Relaxed structures: Ga2Al2As3Bi

Biaxial strain was applied to Ga2Al2As3Bi in the (001) plane. Positive strain is tensile. Indices refer to the conventional cell of the ordered crystal (Pm). The atoms and the rest of the lattice relaxed, so that the only stress is the imposed one.

Ga2Al2As3Bi (Pm), -1.5% biaxial strain in the (001) plane, relaxed in PBE (GPAW):
{"group": "Pm", "cell": {"a": 7.144, "b": 4.125, "c": 7.311, "beta": 109.12}, "sites": [["Al", "1a", 0.5121, 0, 0.4809], ["Al", "1b", 0.5065, 0.5, 0.0199], ["As", "1a", 0.3732, 0, 0.1236], ["As", "1a", 0.8744, 0, 0.625], ["As", "1b", 0.874, 0.5, 0.1278], ["Bi", "1b", 0.3797, 0.5, 0.6307], ["Ga", "1a", 0.9947, 0, 0.9983], ["Ga", "1b", 0.9854, 0.5, 0.4938]]}

Ga2Al2As3Bi (Pm), +1.5% biaxial strain in the (001) plane, relaxed in PBE (GPAW):
{"group": "Pm", "cell": {"a": 7.241, "b": 4.251, "c": 7.362, "beta": 109.91}, "sites": [["Al", "1a", 0.4858, 0, 0.5141], ["Al", "1b", 0.0216, 0.5, 0.5067], ["As", "1a", 0.1222, 0, 0.3745], ["As", "1a", 0.6232, 0, 0.8741], ["As", "1b", 0.1246, 0.5, 0.8716], ["Bi", "1b", 0.6253, 0.5, 0.3769], ["Ga", "1a", 0.0016, 0, 0.9967], ["Ga", "1b", 0.4956, 0.5, 0.9854]]}

Ga2Al2As3Bi (Pm), +3% biaxial strain in the (001) plane, relaxed in PBE (GPAW):
{"group": "Pm", "cell": {"a": 7.21, "b": 4.314, "c": 7.47, "beta": 110.3}, "sites": [["Al", "1a", 0.488, 0, 0.515], ["Al", "1b", 0.0226, 0.5, 0.5069], ["As", "1a", 0.1215, 0, 0.3751], ["As", "1a", 0.6223, 0, 0.8738], ["As", "1b", 0.1233, 0.5, 0.8705], ["Bi", "1b", 0.623, 0.5, 0.3759], ["Ga", "1a", 0.0028, 0, 0.9973], ["Ga", "1b", 0.4965, 0.5, 0.9855]]}

Ga2Al2As3Bi (Pm), +3% biaxial strain in the (001) plane, other dimensions held, relaxed in PBE (GPAW):
{"group": "Pm", "cell": {"a": 7.299, "b": 4.314, "c": 7.47, "beta": 110.05}, "sites": [["Al", "1a", 0.4868, 0, 0.5142], ["Al", "1b", 0.0216, 0.5, 0.5068], ["As", "1a", 0.1228, 0, 0.3757], ["As", "1a", 0.6225, 0, 0.8735], ["As", "1b", 0.1244, 0.5, 0.871], ["Bi", "1b", 0.6245, 0.5, 0.3765], ["Ga", "1a", 0.0017, 0, 0.9968], ["Ga", "1b", 0.4957, 0.5, 0.9854]]}
